K3Na3Bi2 (P3m1)

The starting structure is a calculated one from the Open Quantum Materials Database.

Method
The geometry is from HSE06 (420 eV cutoff) under symmetry constraints. Single-point runs followed with r2SCAN+SOC. Values from r2SCAN and the machine-learned potential PET-OMat-S follow a separate relaxation.

Computing times, on virtual CPUs of a shared AMD EPYC server
Method | k-points | One run
HSE06 | 5×5×2 | 60 s on 2 CPUs
r2SCAN | 5×5×2 | 30 s on 1 CPU
r2SCAN+SOC | 5×5×2 | 65 s on 1 CPU
HSEsol | 4×4×2 | 55 s on 2 CPUs
PET-OMat-S | n/a | under 1 s on 1 CPU
One run is the wall time to compute the 8-atom cell from scratch, at fixed geometry with those k-points, plus any analysis of its bands, orbitals and charges, which differs between methods. Semilocal runs correct the energies, forces and stresses of HSEsol for a coarse k-mesh, and a single run's time leaves them out.

Structure
The crystal is trigonal (P3m1). Its primitive cell in POSCAR format:
K3Na3Bi2
1.0
2.83 -4.9018 0
-5.6601 0 0
0 0 -10.8685
Na K Bi
3 3 2
Direct
0.3333 0.6667 0.1589
0.6667 0.3333 0.8416
0.6667 0.3333 0.2997
0 0 0.9985
0 0 0.6671
0.3333 0.6667 0.4859
0 0 0.3207
0.3333 0.6667 0.8389

Properties
Band gap (eV): HSE06 gives 0.34, r2SCAN gives 0.36, r2SCAN+SOC gives 0.00
Formation energy (eV/atom): HSE06 gives −0.449, r2SCAN gives −0.513, PET-OMat-S gives −0.372
Volume per atom (Å³): HSE06 gives 37.69, r2SCAN gives 37.46, PET-OMat-S gives 38.85
Bulk modulus (GPa): PET-OMat-S gives 13
Harmonic-mean electron mass (m_e): r2SCAN gives 0.078
Harmonic-mean hole mass (m_e): r2SCAN gives 0.56
Shear modulus (GPa): PET-OMat-S gives 7
Debye temperature from elasticity (K): PET-OMat-S gives 146
Highest TO phonon at Γ (cm⁻¹): PET-OMat-S gives 150

Stability
At 0 K, PBEsol in a DFT program finds no imaginary vibration at the zone centre.